Relaxed structures: ThCrS3

Films of ThCrS3 with (001) faces were cut to different thicknesses. Each has the bulk's composition, and bare surfaces. The in-plane lattice was held at the bulk's, and all atoms relaxed.

The (001) surface of ThCrS3 (Pnma), 5.8 Å film, spin-polarized, not the ground state, relaxed in PBEsol:
20
Lattice="7.0924 0 0 0 8.882 0 0 0 17.7595" pbc="T T F"
S 2.271 0.237 6.381
S 2.271 4.205 6.381
S 0.222 6.662 6.794
Th 3.782 2.221 7.499
Cr 0.227 4.461 7.531
Cr 0.227 8.862 7.531
S 6.63 2.221 7.624
Th 2.779 6.662 7.79
S 4.981 4.858 8.124
S 4.981 8.465 8.124
S 1.435 4.858 9.635
S 1.435 8.465 9.635
Th 6.325 6.662 9.969
S 3.084 2.221 10.136
Cr 3.773 4.461 10.229
Cr 3.773 8.862 10.229
Th 0.236 2.221 10.26
S 3.768 6.662 10.965
S 5.817 0.237 11.379
S 5.817 4.205 11.379

The (001) surface of ThCrS3 (Pnma), 5.8 Å film, spin-polarized, not the ground state, relaxed in r2SCAN:
20
Lattice="7.4695 0 0 0 8.9225 0 0 0 17.7595" pbc="T T F"
S 2.391 0.318 6.472
S 2.391 4.143 6.472
S 0.4 6.692 6.602
Cr 0.154 4.499 7.378
Cr 0.154 8.885 7.378
Th 4.071 2.231 7.466
S 6.96 2.231 7.695
Th 2.898 6.692 7.763
S 5.23 4.954 8.048
S 5.23 8.429 8.048
S 1.495 4.954 9.711
S 1.495 8.429 9.711
Th 6.633 6.692 9.997
S 3.225 2.231 10.065
Th 0.336 2.231 10.293
Cr 3.889 4.499 10.381
Cr 3.889 8.885 10.381
S 4.135 6.692 11.157
S 6.126 0.318 11.287
S 6.126 4.143 11.287

The (001) surface of ThCrS3 (Pnma), 8.8 Å film, spin-polarized, not the ground state, relaxed in PBEsol:
30
Lattice="7.0924 0 0 0 8.882 0 0 0 20.678" pbc="T T F"
S 2.125 0.283 6.381
S 2.125 4.158 6.381
S 0.022 6.662 6.821
Th 3.881 2.221 7.265
Cr 0.068 0.006 7.572
Cr 0.068 4.435 7.572
Th 2.648 6.662 7.697
S 6.609 2.221 8.041
S 4.819 4.855 8.233
S 4.819 8.468 8.233
S 1.379 4.884 9.522
S 1.379 8.439 9.522
S 3.321 2.221 9.828
Th 6.363 6.662 9.956
Cr 3.546 0 10.339
Cr 3.546 4.441 10.339
Th 0.729 2.221 10.722
S 3.772 6.662 10.849
S 5.713 0.443 11.156
S 5.713 3.998 11.156
S 2.273 0.414 12.444
S 2.273 4.027 12.444
S 0.483 6.662 12.637
Th 4.444 2.221 12.981
Cr 7.024 4.447 13.106
Cr 7.024 8.876 13.106
Th 3.212 6.662 13.413
S 7.07 2.221 13.857
S 4.967 4.724 14.297
S 4.967 8.599 14.297

The (001) surface of ThCrS3 (Pnma), 8.8 Å film, spin-polarized, not the ground state, relaxed in r2SCAN:
30
Lattice="7.4695 0 0 0 8.9225 0 0 0 20.678" pbc="T T F"
S 2.559 0.343 6.363
S 2.559 4.118 6.363
S 0.506 6.692 6.397
Th 4.383 2.231 7.218
Cr 0.27 4.489 7.275
Cr 0.27 8.895 7.275
Th 2.987 6.692 7.537
S 7.176 2.231 7.899
S 5.363 4.97 8.005
S 5.363 8.414 8.005
S 1.478 4.968 9.486
S 1.478 8.415 9.486
S 3.333 2.231 9.702
Th 6.784 6.692 9.994
Cr 3.735 0 10.339
Cr 3.735 4.461 10.339
Th 0.686 2.231 10.684
S 4.137 6.692 10.976
S 5.992 0.507 11.192
S 5.992 3.954 11.192
S 2.107 0.509 12.673
S 2.107 3.952 12.673
S 0.293 6.692 12.779
Th 4.482 2.231 13.141
Cr 7.2 0.027 13.403
Cr 7.2 4.434 13.403
Th 3.086 6.692 13.46
S 6.964 2.231 14.281
S 4.911 4.804 14.315
S 4.911 8.58 14.315

The (001) surface of ThCrS3 (Pnma), 11.7 Å film, spin-polarized, not the ground state, relaxed in PBEsol:
40
Lattice="7.0924 0 0 0 8.882 0 0 0 23.5964" pbc="T T F"
S 2.163 0.291 6.348
S 2.163 4.15 6.348
S 0.054 6.662 6.783
Th 3.904 2.221 7.272
Cr 0.117 0.001 7.561
Cr 0.117 4.44 7.561
Th 2.685 6.662 7.63
S 6.646 2.221 8.008
S 4.847 4.849 8.247
S 4.847 8.474 8.247
S 1.465 4.924 9.498
S 1.465 8.399 9.498
S 3.429 2.221 9.857
Th 6.354 6.662 9.887
Cr 3.615 4.49 10.411
Cr 3.615 8.833 10.411
Th 0.783 2.221 10.66
S 3.897 6.662 11.133
S 5.834 0.421 11.231
S 5.834 4.02 11.231
S 2.288 0.421 12.366
S 2.288 4.02 12.366
S 0.351 6.662 12.463
Th 4.329 2.221 12.937
Cr 0.068 4.49 13.186
Cr 0.068 8.833 13.186
S 6.975 2.221 13.739
Th 2.808 6.662 13.71
S 5.011 4.924 14.098
S 5.011 8.399 14.098
S 1.301 4.849 15.349
S 1.301 8.474 15.349
S 3.099 2.221 15.588
Cr 3.663 0.001 16.035
Cr 3.663 4.44 16.035
Th 6.231 6.662 15.967
Th 0.358 2.221 16.324
S 3.6 6.662 16.814
S 5.709 0.291 17.249
S 5.709 4.15 17.249

The (001) surface of ThCrS3 (Pnma), 11.7 Å film, spin-polarized, not the ground state, relaxed in r2SCAN (doubtful):
40
Lattice="7.4695 0 0 0 8.9225 0 0 0 23.5964" pbc="T T F"
S 2.383 0.337 6.197
S 2.383 4.124 6.197
S 0.241 6.692 6.326
Th 4.201 2.231 7.02
Cr 0.106 4.481 7.201
Cr 0.106 8.903 7.201
Th 2.767 6.692 7.44
S 7 2.231 7.797
S 5.113 4.947 8.079
S 5.113 8.436 8.079
S 1.361 4.98 9.327
S 1.361 8.404 9.327
S 3.459 2.231 9.565
Th 6.686 6.692 9.92
Cr 3.823 4.482 10.235
Cr 3.823 8.902 10.235
Th 0.775 2.231 10.444
S 4.125 6.692 11.063
S 6.2 0.501 11.319
S 6.2 3.96 11.319
S 2.465 0.501 12.278
S 2.465 3.96 12.278
S 0.391 6.692 12.533
Th 4.51 2.231 13.152
Cr 0.089 4.482 13.362
Cr 0.089 8.902 13.362
Th 2.952 6.692 13.676
S 7.194 2.231 14.032
S 5.096 4.98 14.269
S 5.096 8.404 14.269
S 1.378 4.947 15.517
S 1.378 8.436 15.517
S 3.265 2.231 15.799
Th 6.502 6.692 16.157
Cr 3.841 4.481 16.395
Cr 3.841 8.903 16.395
Th 0.466 2.231 16.576
S 3.976 6.692 17.27
S 6.117 0.337 17.4
S 6.117 4.124 17.4
